Computed properties of LaAu2ZnGe2 (P-3m1)

LaAu2ZnGe2 was derived from LaAu2ZnGa2 (P-3m1) by replacing Ga by Ge.

How was it computed?
r2SCAN: meta-GGA DFT, gave the structure
HSE06: hybrid DFT, relaxed for itself

Computing times, on virtual CPUs of a shared Intel Xeon server
Method | k-points | One run
r2SCAN | 9×9×5 | 74 s on 1 CPU
HSE06 | 7×7×4 | 47 s on 4 CPUs
One run is the wall time to compute the 6-atom cell from scratch, at fixed geometry with those k-points, plus any analysis of its bands, orbitals and charges, which differs between methods.

The plasma energy is the unscreened one, from the bands' slopes on the Fermi surface, which was sampled on a fine grid of its own, and not on the k-mesh. It is not the plasmon's energy, which is shifted by transitions between bands. Among metals that have been measured, Drude fits to optical data mostly come within 10% of such values for simple and noble metals. They are up to about 40% lower for transition metals and their compounds, and lower still for strongly correlated ones. The mean over directions is a root mean square. Spin-orbit coupling can matter with Au: in tests on metals with 5d elements, it lowered the plasma energy by 5% typically and 17% at most. The product ρλ of resistivity and mean free path follows from the Fermi surface alone, which was sampled on a fine grid of its own, and not on the k-mesh. It assumes one mean free path λ for all electrons, and gives neither ρ nor λ by itself. The smaller it is, the less resistivity a thin film's or wire's surfaces add. As a guide to real films it is rough: among metals that have been measured, fits to resistivity against thickness match it for some, and are larger for most, at times tenfold. The mean over directions is a harmonic one. Spin-orbit coupling can matter with Au: in tests on W and Pt, it raised ρλ by 10 to 25%. HSE06 tends to make a metal's bands too wide and its moments too large, so a GGA is often nearer to measurement.

What does the calculation predict?
Property | Method and value
Formation energy (eV/atom) | r2SCAN gives −0.483, HSE06 gives −0.507
Volume per atom (Å³) | r2SCAN gives 19.98, HSE06 gives 19.96
Drude plasma energy (mean over directions), in eV | r2SCAN gives 4.27
Resistivity times mean free path, ρλ (mean over directions), in 10⁻¹⁶ Ω m² | r2SCAN gives 16.3

It has no band gap in r2SCAN. It has none in HSE06 either.

What is known of its stability?
At 0 K, PBEsol in a DFT program finds an imaginary vibration in a supercell of 192 atoms, which may only come from too few k-points.

Where are the atoms?
The crystal is trigonal (P-3m1). Its primitive cell in extended XYZ format, in Å:
6
Lattice="4.3614 0 0 -2.1807 3.7771 0 0 0 7.2789" pbc="T T T"
Zn 0 0 3.639
Ge 0 2.518 5.449
Ge 2.181 1.259 1.83
La 0 0 0
Au 0 2.518 2.439
Au 2.181 1.259 4.84